Relaxed structures: TiWTa2

The Ta and W atoms of TiWTa2 were arranged in different patterns on the sites that they share. All patterns used one cell of 8 atoms with 6 of these sites, and the atoms and the lattice relaxed.

TiWTa2 (C2/m), C2/m order with 44% unlike pairs, relaxed in PBEsol (VASP):
{"group": "C2/m", "cell": {"a": 5.579, "b": 9.078, "c": 2.796, "beta": 109.36}, "sites": [["Ta", "4e", 0.25, 0.25, 0], ["Ti", "2d", 0, 0.5, 0.5], ["W", "2c", 0, 0, 0.5]]}

TiWTa2 (C2/m), C2/m order with 67% unlike pairs, relaxed in PBEsol (VASP):
{"group": "C2/m", "cell": {"a": 6.434, "b": 9.118, "c": 5.578, "beta": 125.19}, "sites": [["Ta", "2a", 0, 0, 0], ["Ta", "2d", 0, 0.5, 0.5], ["Ta", "4e", 0.25, 0.25, 0], ["Ti", "2b", 0, 0.5, 0], ["Ti", "2c", 0, 0, 0.5], ["W", "4f", 0.25, 0.25, 0.5]]}
